Crystal record: Tl2Ga2SSe3 (R3m)

Tl2Ga2SSe3 was built from In2Ga2SSe3 (R3m; itself made from GaSe by substitution) by replacing In by Tl.

We optimised the atoms and lattice with plane-wave r2SCAN+D3(BJ) in our DFT code, keeping the symmetry. We then ran the hybrid HSE06+D3(BJ) (our DFT code) and the hybrid r2SCAN0+SOC (our DFT code) on the result. For comparison we relaxed it with rVV10 (our DFT code).

Computing times, on virtual CPUs of a shared AMD EPYC server
Method | k-points | One run
r2SCAN+D3(BJ) (our DFT code) | 11×11×11 | 4 min on 2 CPUs
r2SCAN+D3(BJ) (VASP) | 11×11×11 | not given
rVV10 (our DFT code) | 11×11×11 | 3.1 min on 2 CPUs
r2SCAN (VASP) | 11×11×11 | not given
r2SCAN0+SOC (our DFT code) | 6×6×6 | 8.6 min on 16 CPUs
HSE06+D3(BJ) (our DFT code) | 10×10×10 | 5.2 min on 16 CPUs
One run is the wall time to compute the 8-atom cell from scratch, at fixed geometry with those k-points, plus any analysis of its bands, orbitals and charges, which differs between methods.

The formation energy's elemental references include the S8 molecule. r2SCAN0 is a global hybrid on r2SCAN. r2SCAN0 typically makes a semiconductor's gap 0.7 eV too wide.

Property | Method and value
Band gap (eV) | r2SCAN+D3(BJ) gives 0.38, HSE06+D3(BJ) gives 0.71, r2SCAN0+SOC gives 1.39
Formation energy (eV/atom) | r2SCAN+D3(BJ) gives −0.431, rVV10 gives −0.321
Volume per atom (Å³) | r2SCAN+D3(BJ) gives 26.58, rVV10 gives 27.81
Harmonic-mean electron mass (m_e) | r2SCAN+D3(BJ) gives 0.091, HSE06+D3(BJ) gives 0.111
Harmonic-mean hole mass (m_e) | r2SCAN+D3(BJ) gives 0.35, HSE06+D3(BJ) gives 0.36

In r2SCAN+D3(BJ) the gap is nearly direct. BEEF-vdW in the program VASP disagrees on the volume per atom, giving 29.99 Å³.

The crystal is trigonal (R3m). Its primitive cell in extended XYZ format, in Å:
8
Lattice="3.8732 0 0 -1.9366 -3.3543 0 0 2.2362 -16.3658" pbc="T T T"
S 0 0 -10.638
Ga 1.937 -1.118 -14.875
Ga 1.937 1.118 -9.709
Se 1.937 1.118 -13.776
Se 1.937 -1.118 -2.576
Se 0 0 -5.643
Tl 0 -2.236 -7.094
Tl 0 0 -1.12